Relaxed structures: Rb2YScSe4

A uniaxial stress strained Rb2YScSe4 along [001]. Positive strain is tensile. Indices refer to the conventional cell of the ordered crystal (P2/m). The atoms and the rest of the lattice relaxed, so that the only stress is the imposed one.

Rb2YScSe4 (P2/m), relaxed in AM05 (SIESTA):
{"group": "P2/m", "cell": {"a": 7.097, "b": 4.1, "c": 8.243, "beta": 106.68}, "sites": [["Rb", "1a", 0, 0, 0], ["Rb", "1e", 0.5, 0.5, 0], ["Sc", "1g", 0.5, 0, 0.5], ["Se", "2m", 0.2419, 0, 0.6933], ["Se", "2n", 0.2807, 0.5, 0.3114], ["Y", "1f", 0, 0.5, 0.5]]}

Rb2YScSe4 (P2/m), -1.2% uniaxial strain along [001], relaxed in r2SCAN (our DFT code):
{"group": "P2/m", "cell": {"a": 7.168, "b": 4.131, "c": 8.17, "beta": 106.51}, "sites": [["Rb", "1a", 0, 0, 0], ["Rb", "1e", 0.5, 0.5, 0], ["Sc", "1g", 0.5, 0, 0.5], ["Se", "2m", 0.2412, 0, 0.6943], ["Se", "2n", 0.2815, 0.5, 0.3106], ["Y", "1f", 0, 0.5, 0.5]]}

Rb2YScSe4 (P2/m), -1.2% uniaxial strain along [001], relaxed in PBEsol (our DFT code):
{"group": "P2/m", "cell": {"a": 7.079, "b": 4.08, "c": 8.076, "beta": 106.5}, "sites": [["Rb", "1a", 0, 0, 0], ["Rb", "1e", 0.5, 0.5, 0], ["Sc", "1g", 0.5, 0, 0.5], ["Se", "2m", 0.242, 0, 0.6956], ["Se", "2n", 0.2815, 0.5, 0.3095], ["Y", "1f", 0, 0.5, 0.5]]}

Rb2YScSe4 (P2/m), -1.2% uniaxial strain along [001], relaxed in AM05 (SIESTA):
{"group": "P2/m", "cell": {"a": 7.118, "b": 4.105, "c": 8.145, "beta": 106.41}, "sites": [["Rb", "1a", 0, 0, 0], ["Rb", "1e", 0.5, 0.5, 0], ["Sc", "1g", 0.5, 0, 0.5], ["Se", "2m", 0.2408, 0, 0.694], ["Se", "2n", 0.2816, 0.5, 0.3108], ["Y", "1f", 0, 0.5, 0.5]]}

Rb2YScSe4 (P2/m), +1.2% uniaxial strain along [001], relaxed in r2SCAN (our DFT code):
{"group": "P2/m", "cell": {"a": 7.125, "b": 4.121, "c": 8.369, "beta": 107.01}, "sites": [["Rb", "1a", 0, 0, 0], ["Rb", "1e", 0.5, 0.5, 0], ["Sc", "1g", 0.5, 0, 0.5], ["Se", "2m", 0.2433, 0, 0.6929], ["Se", "2n", 0.2798, 0.5, 0.3119], ["Y", "1f", 0, 0.5, 0.5]]}

Rb2YScSe4 (P2/m), +1.2% uniaxial strain along [001], relaxed in PBEsol (our DFT code):
{"group": "P2/m", "cell": {"a": 7.032, "b": 4.069, "c": 8.272, "beta": 106.98}, "sites": [["Rb", "1a", 0, 0, 0], ["Rb", "1e", 0.5, 0.5, 0], ["Sc", "1g", 0.5, 0, 0.5], ["Se", "2m", 0.2441, 0, 0.6944], ["Se", "2n", 0.2798, 0.5, 0.3106], ["Y", "1f", 0, 0.5, 0.5]]}

Rb2YScSe4 (P2/m), +1.2% uniaxial strain along [001], relaxed in AM05 (SIESTA):
{"group": "P2/m", "cell": {"a": 7.076, "b": 4.096, "c": 8.343, "beta": 106.99}, "sites": [["Rb", "1a", 0, 0, 0], ["Rb", "1e", 0.5, 0.5, 0], ["Sc", "1g", 0.5, 0, 0.5], ["Se", "2m", 0.2432, 0, 0.6926], ["Se", "2n", 0.2796, 0.5, 0.312], ["Y", "1f", 0, 0.5, 0.5]]}

Rb2YScSe4 (P2/m), +2.4% uniaxial strain along [001], relaxed in r2SCAN (our DFT code):
{"group": "P2/m", "cell": {"a": 7.107, "b": 4.118, "c": 8.468, "beta": 107.37}, "sites": [["Rb", "1a", 0, 0, 0], ["Rb", "1e", 0.5, 0.5, 0], ["Sc", "1g", 0.5, 0, 0.5], ["Se", "2m", 0.2447, 0, 0.6922], ["Se", "2n", 0.2785, 0.5, 0.3125], ["Y", "1f", 0, 0.5, 0.5]]}

Rb2YScSe4 (P2/m), +2.4% uniaxial strain along [001], relaxed in PBEsol (our DFT code):
{"group": "P2/m", "cell": {"a": 7.012, "b": 4.066, "c": 8.37, "beta": 107.34}, "sites": [["Rb", "1a", 0, 0, 0], ["Rb", "1e", 0.5, 0.5, 0], ["Sc", "1g", 0.5, 0, 0.5], ["Se", "2m", 0.2455, 0, 0.6937], ["Se", "2n", 0.2786, 0.5, 0.3113], ["Y", "1f", 0, 0.5, 0.5]]}

Rb2YScSe4 (P2/m), +2.4% uniaxial strain along [001], relaxed in AM05 (SIESTA):
{"group": "P2/m", "cell": {"a": 7.057, "b": 4.093, "c": 8.442, "beta": 107.38}, "sites": [["Rb", "1a", 0, 0, 0], ["Rb", "1e", 0.5, 0.5, 0], ["Sc", "1g", 0.5, 0, 0.5], ["Se", "2m", 0.2447, 0, 0.692], ["Se", "2n", 0.2782, 0.5, 0.3126], ["Y", "1f", 0, 0.5, 0.5]]}

Rb2YScSe4 (P2/m), +2.4% uniaxial strain along [001], other dimensions held, relaxed in r2SCAN (our DFT code):
{"group": "P2/m", "cell": {"a": 7.16, "b": 4.126, "c": 8.468, "beta": 107.1}, "sites": [["Rb", "1a", 0, 0, 0], ["Rb", "1e", 0.5, 0.5, 0], ["Sc", "1g", 0.5, 0, 0.5], ["Se", "2m", 0.2434, 0, 0.6915], ["Se", "2n", 0.2796, 0.5, 0.3133], ["Y", "1f", 0, 0.5, 0.5]]}

Rb2YScSe4 (P2/m), +2.4% uniaxial strain along [001], other dimensions held, relaxed in PBEsol (our DFT code):
{"group": "P2/m", "cell": {"a": 7.068, "b": 4.074, "c": 8.37, "beta": 107.08}, "sites": [["Rb", "1a", 0, 0, 0], ["Rb", "1e", 0.5, 0.5, 0], ["Sc", "1g", 0.5, 0, 0.5], ["Se", "2m", 0.2444, 0, 0.6929], ["Se", "2n", 0.2796, 0.5, 0.3121], ["Y", "1f", 0, 0.5, 0.5]]}

Rb2YScSe4 (P2/m), +2.4% uniaxial strain along [001], other dimensions held, relaxed in AM05 (SIESTA):
{"group": "P2/m", "cell": {"a": 7.111, "b": 4.1, "c": 8.442, "beta": 107.06}, "sites": [["Rb", "1a", 0, 0, 0], ["Rb", "1e", 0.5, 0.5, 0], ["Sc", "1g", 0.5, 0, 0.5], ["Se", "2m", 0.2433, 0, 0.6913], ["Se", "2n", 0.2794, 0.5, 0.3134], ["Y", "1f", 0, 0.5, 0.5]]}
